Relaxed structures: Be

In pure Be, a fraction x of the Be atoms was replaced by Zn. Every composition used one cell of 6 atoms, and the atoms and the lattice relaxed.

BeZn (R-3m), relaxed in PBEsol (VASP):
{"group": "R-3m", "cell": {"a": 4.487, "c": 11.262}, "sites": [["Be", "9e", 0, 0.5, 0], ["Zn", "3b", 0, 0, 0.5], ["Zn", "6c", 0, 0, 0.1205]]}
